Relaxed structures: TiNi6Ge6

Films of TiNi6Ge6 with (10-11) faces were cut to different thicknesses. Each has the bulk's composition, and bare surfaces. Indices refer to the conventional cell of the ordered crystal (P6/mmm). The in-plane lattice was held at the bulk's, and all atoms relaxed.

The (10-11) surface of TiNi6Ge6 (P6/mmm), 3.8 Å film, spin-polarized, relaxed in PBEsol:
13
Lattice="5.0004 0 0 -2.5002 8.8236 0 0 0 15.5276" pbc="T T F"
Ge 2.5 3.538 5.676
Ni 0 3.023 6.119
Ge 0 0.958 6.957
Ge 0 6.684 7.214
Ni -1.267 4.737 7.301
Ni 1.267 4.737 7.301
Ti 2.5 2.125 7.764
Ni -1.233 8.336 8.227
Ni 1.233 8.336 8.227
Ge 2.5 6.389 8.314
Ge 0 3.291 8.57
Ni 0 1.226 9.408
Ge 2.5 0.711 9.851

The (10-11) surface of TiNi6Ge6 (P6/mmm), 7.5 Å film, spin-polarized, relaxed in PBEsol:
26
Lattice="5.0004 0 0 -2.5002 8.8236 0 0 0 19.3008" pbc="T T F"
Ge 0 1.412 6.601
Ge 2.5 4.362 6.602
Ni 0 3.788 6.783
Ge 0 6.22 6.813
Ni -1.165 8.367 7.008
Ni 1.165 8.367 7.008
Ti 2.5 2.026 7.74
Ge 2.5 6.765 8.045
Ni -1.219 4.784 8.733
Ni 1.219 4.784 8.733
Ge 0 2.741 8.936
Ni 0 0.242 8.953
Ge 0 8.711 9.156
Ge 0 6.487 10.145
Ni 2.5 6.132 10.348
Ge 2.5 3.633 10.365
Ni 1.281 1.59 10.567
Ni 3.719 1.59 10.567
Ge 2.5 8.433 11.256
Ti 0 4.348 11.56
Ni -1.165 6.831 12.293
Ni 1.165 6.831 12.293
Ge 2.5 0.155 12.488
Ni 2.5 2.586 12.518
Ge 0 2.012 12.699
Ge 2.5 4.962 12.7

The (10-11) surface of TiNi6Ge6 (P6/mmm), 11.3 Å film, spin-polarized, relaxed in PBEsol:
39
Lattice="5.0004 0 0 -2.5002 8.8236 0 0 0 23.0739" pbc="T T F"
Ge 0 1.436 6.533
Ge 2.5 4.371 6.605
Ni 0 3.805 6.776
Ge 0 6.226 6.88
Ni -1.178 8.338 6.99
Ni 1.178 8.338 6.99
Ti 2.5 2.025 7.693
Ge 2.5 6.822 8.185
Ni -1.228 4.836 8.729
Ni 1.228 4.836 8.729
Ni 0 0.437 8.811
Ge 0 2.806 8.945
Ge 0 8.713 9.103
Ge 0 6.478 10.224
Ge 2.5 3.583 10.328
Ni 2.5 5.99 10.525
Ni 1.252 1.575 10.605
Ni 3.749 1.575 10.605
Ge 2.5 8.318 10.933
Ti 0 4.25 11.537
Ge 2.5 0.181 12.141
Ni 2.5 2.509 12.549
Ni -1.252 6.924 12.469
Ni 1.252 6.924 12.469
Ge 2.5 4.916 12.746
Ge 0 2.021 12.85
Ge 2.5 8.61 13.971
Ge 0 5.693 14.129
Ni 1.228 3.663 14.345
Ni 3.772 3.663 14.345
Ni 0 8.062 14.263
Ge 2.5 1.677 14.889
Ti 2.5 6.474 15.381
Ni 1.178 0.161 16.083
Ni 3.822 0.161 16.083
Ge 0 2.273 16.194
Ni 0 4.694 16.298
Ge 2.5 4.128 16.469
Ge 0 7.063 16.54
